Relaxed structures: Sr2Pt3Al4Ge

In Sr2Pt3Al4Ge, one Ge atom in 4 was replaced by Zn or Sn. All runs used one cell of 40 atoms, in which the atoms and the lattice relaxed.

Zn substituting for Ge in Sr2Pt3Al4Ge (P-4m2), 1 in 4, relaxed in r2SCAN:
{"group": "I-4m2", "cell": {"a": 8.792, "c": 20.705}, "sites": [["Al", "2c", 0, 0.5, 0.25], ["Al", "2d", 0, 0.5, 0.75], ["Al", "4e", 0, 0, 0.2506], ["Al", "8h", 0.2497, 0.2504, 0.75], ["Al", "8i", 0, 0.2494, 0.0662], ["Al", "8i", 0, 0.2507, 0.5641], ["Ge", "2b", 0, 0, 0.5], ["Ge", "4f", 0, 0.5, 0.0014], ["Pt", "8g", 0.2432, 0.2432, 0], ["Pt", "8i", 0, 0.2497, 0.188], ["Pt", "8i", 0, 0.25, 0.6868], ["Sr", "8i", 0, 0.2493, 0.3779], ["Sr", "8i", 0, 0.2535, 0.8764], ["Zn", "2a", 0, 0, 0]]}

Zn substituting for Ge in Sr2Pt3Al4Ge (P-4m2), 1 in 4, relaxed in PBEsol:
{"group": "I-4m2", "cell": {"a": 8.721, "c": 20.689}, "sites": [["Al", "2c", 0, 0.5, 0.25], ["Al", "2d", 0, 0.5, 0.75], ["Al", "4e", 0, 0, 0.2506], ["Al", "8h", 0.2497, 0.2503, 0.75], ["Al", "8i", 0, 0.2484, 0.0666], ["Al", "8i", 0, 0.2504, 0.5648], ["Ge", "2b", 0, 0, 0.5], ["Ge", "4f", 0, 0.5, 0.0014], ["Pt", "8g", 0.2441, 0.2441, 0], ["Pt", "8i", 0, 0.2497, 0.1877], ["Pt", "8i", 0, 0.2499, 0.6866], ["Sr", "8i", 0, 0.2496, 0.3778], ["Sr", "8i", 0, 0.2535, 0.8763], ["Zn", "2a", 0, 0, 0]]}

Zn substituting for Ge in Sr2Pt3Al4Ge (P-4m2), 1 in 4, relaxed in HSE06:
{"group": "I-4m2", "cell": {"a": 8.813, "c": 20.656}, "sites": [["Al", "2c", 0, 0.5, 0.25], ["Al", "2d", 0, 0.5, 0.75], ["Al", "4e", 0, 0, 0.2506], ["Al", "8h", 0.2498, 0.2502, 0.75], ["Al", "8i", 0, 0.2506, 0.5645], ["Al", "8i", 0, 0.2509, 0.0667], ["Ge", "2b", 0, 0, 0.5], ["Ge", "4f", 0, 0.5, 0.0013], ["Pt", "8g", 0.2429, 0.2429, 0], ["Pt", "8i", 0, 0.2497, 0.1884], ["Pt", "8i", 0, 0.2498, 0.6873], ["Sr", "8i", 0, 0.2489, 0.378], ["Sr", "8i", 0, 0.2544, 0.8763], ["Zn", "2a", 0, 0, 0]]}

Sn substituting for Ge in Sr2Pt3Al4Ge (P-4m2), 1 in 4, relaxed in r2SCAN:
{"group": "I-4m2", "cell": {"a": 8.764, "c": 21.006}, "sites": [["Al", "2c", 0, 0.5, 0.25], ["Al", "2d", 0, 0.5, 0.75], ["Al", "4e", 0, 0, 0.251], ["Al", "8h", 0.249, 0.251, 0.75], ["Al", "8i", 0, 0.2509, 0.5649], ["Al", "8i", 0, 0.2597, 0.0706], ["Ge", "2b", 0, 0, 0.5], ["Ge", "4f", 0, 0.5, 0.0008], ["Pt", "8g", 0.2464, 0.2464, 0], ["Pt", "8i", 0, 0.2504, 0.1896], ["Pt", "8i", 0, 0.2512, 0.6867], ["Sn", "2a", 0, 0, 0], ["Sr", "8i", 0, 0.2452, 0.3765], ["Sr", "8i", 0, 0.2521, 0.875]]}

Sn substituting for Ge in Sr2Pt3Al4Ge (P-4m2), 1 in 4, relaxed in PBEsol:
{"group": "I-4m2", "cell": {"a": 8.692, "c": 20.999}, "sites": [["Al", "2c", 0, 0.5, 0.25], ["Al", "2d", 0, 0.5, 0.75], ["Al", "4e", 0, 0, 0.251], ["Al", "8h", 0.2489, 0.2511, 0.75], ["Al", "8i", 0, 0.2508, 0.5657], ["Al", "8i", 0, 0.26, 0.0708], ["Ge", "2b", 0, 0, 0.5], ["Ge", "4f", 0, 0.5, 0.0005], ["Pt", "8g", 0.2469, 0.2469, 0], ["Pt", "8i", 0, 0.2503, 0.1892], ["Pt", "8i", 0, 0.2511, 0.6865], ["Sn", "2a", 0, 0, 0], ["Sr", "8i", 0, 0.2453, 0.3763], ["Sr", "8i", 0, 0.2517, 0.875]]}

Sn substituting for Ge in Sr2Pt3Al4Ge (P-4m2), 1 in 4, relaxed in HSE06:
{"group": "I-4m2", "cell": {"a": 8.768, "c": 21.0}, "sites": [["Al", "2c", 0, 0.5, 0.25], ["Al", "2d", 0, 0.5, 0.75], ["Al", "4e", 0, 0, 0.2512], ["Al", "8h", 0.2489, 0.2511, 0.75], ["Al", "8i", 0, 0.2509, 0.5653], ["Al", "8i", 0, 0.2596, 0.071], ["Ge", "2b", 0, 0, 0.5], ["Ge", "4f", 0, 0.5, 0.0008], ["Pt", "8g", 0.2462, 0.2462, 0], ["Pt", "8i", 0, 0.2504, 0.1901], ["Pt", "8i", 0, 0.2513, 0.687], ["Sn", "2a", 0, 0, 0], ["Sr", "8i", 0, 0.2453, 0.3767], ["Sr", "8i", 0, 0.2521, 0.8751]]}
